Monoclinic Mn3VIn2B4 from first principles

Mn3VIn2B4 was derived from Mn2InB2 (Cmmm; itself made from Mn2AlB2 by substitution) by replacing 25% of the Mn by V in an ordered pattern.

The geometry is from PBEsol (GPAW, 550 eV cutoff) under symmetry constraints. Values from the machine-learned potential SevenNet-0 and PBE (VASP) follow a separate relaxation.

Computing times, on virtual CPUs of a shared server
Method | k-points | One run
PBEsol (GPAW) | 7×7×5 | 4.3 min on 8 CPUs
PBE (VASP) | 7×7×5 | not given
SevenNet-0 | n/a | under 1 s on 1 CPU
One run is the wall time to compute the 10-atom cell from scratch, at fixed geometry with those k-points, plus any analysis of its bands, orbitals and charges, which differs between methods.

The density of states is a broadened average over interpolated bands, and can be 20% or more from the value at the Fermi level itself. The formation energy's elemental references include antiferromagnetic fcc Mn. The spins were started parallel, and another order may lie lower.

Monoclinic, Cm (No. 8), with a = 5.799 Å, b = 5.854 Å, c = 6.370 Å, β = 103.2°
B 4b (0.357, 0.251, 0.426), 4b (0.145, 0.252, 0.579)
V 2a (0.078, 0, 0.315)
Mn 2a (0.583, 0, 0.326), 2a (0.416, 0, 0.673), 2a (0.921, 0, 0.682)
In 4b (0.249, 0.250, 0.997)

Property | PBEsol | SevenNet-0 | PBE
Formation energy (eV/atom) | −0.262 | −0.329 | n/a
Spin moment per atom (μB) | 0.17 | n/a | 0.29
Volume per atom (Å³) | 10.53 | 10.79 | n/a
Density of states within 0.4 eV of E_F (states/eV per atom) | 0.70 | n/a | 0.67

It has no band gap in PBEsol, and the states at the Fermi level are mainly Mn d and V d. RevTPSS in the program VASP has no result, as it failed a test of convergence.

At 0 K, SevenNet-0 finds almost no stiffness against one strain. Its PBEsol energy of mixing from Mn2InB2 and V2InB2 in the Cmmm structure is +9 meV/atom.